Orthorhombic MgSnSiO5 from first principles

MgSnSiO5 was derived from MgSnGeO5 (Amm2; itself made from MgSn2O5 by substitution) by replacing Ge by Si.

How was it computed?
We optimised the atoms and lattice with plane-wave r2SCAN in our DFT code, keeping the symmetry. We then ran the hybrid HSE06@PBE (GPAW) on the result. For comparison we relaxed it with PBE (our DFT code).

Computing times, on virtual CPUs of a shared Intel Xeon (Granite Rapids) server
Method | k-points | One run
r2SCAN (our DFT code) | 3×7×7 | 4.3 min on 1 CPU
r2SCAN (VASP) | 3×7×7 | not given
PBE (our DFT code) | 3×7×7 | 2.5 min on 1 CPU
HSE06@PBE (GPAW) | 2×4×4 | not given
One run is the wall time to compute the 16-atom cell from scratch, at fixed geometry with those k-points, plus any analysis of its bands, orbitals and charges, which differs between methods.

What does the calculation predict?
Property | r2SCAN | HSE06@PBE | PBE
Band gap (eV) | 3.08 | 4.18 | 2.17
Formation energy (eV/atom) | −2.359 | n/a | −2.121
Volume per atom (Å³) | 11.11 | n/a | 11.51
Harmonic-mean electron mass (m_e) | 0.383 | n/a | 0.344

In r2SCAN the gap is indirect; the valence edge is mainly O p.

What is known of its stability?
At 0 K, PBE finds no imaginary vibration at the zone centre.

Where are the atoms?
The crystal is orthorhombic (Amm2). Its primitive cell in fractional coordinates:
a, b, c = 9.824, 5.219, 5.219 Å; α, β, γ = 41.61°, 90°, 90°
O 0.5 0.785 0.785
O 0 0.2109 0.2109
O 0.7215 0.2976 0.2976
O 0.8225 0.6763 0.6763
O 0.1775 0.6763 0.6763
O 0.2785 0.2976 0.2976
O 0.125 0.9686 0.9686
O 0.3476 0.0635 0.0635
O 0.875 0.9686 0.9686
O 0.6524 0.0635 0.0635
Mg 0 0.8082 0.8082
Mg 0.5 0.185 0.185
Si 0.1742 0.1331 0.1331
Si 0.8258 0.1331 0.1331
Sn 0.3026 0.8663 0.8663
Sn 0.6974 0.8663 0.8663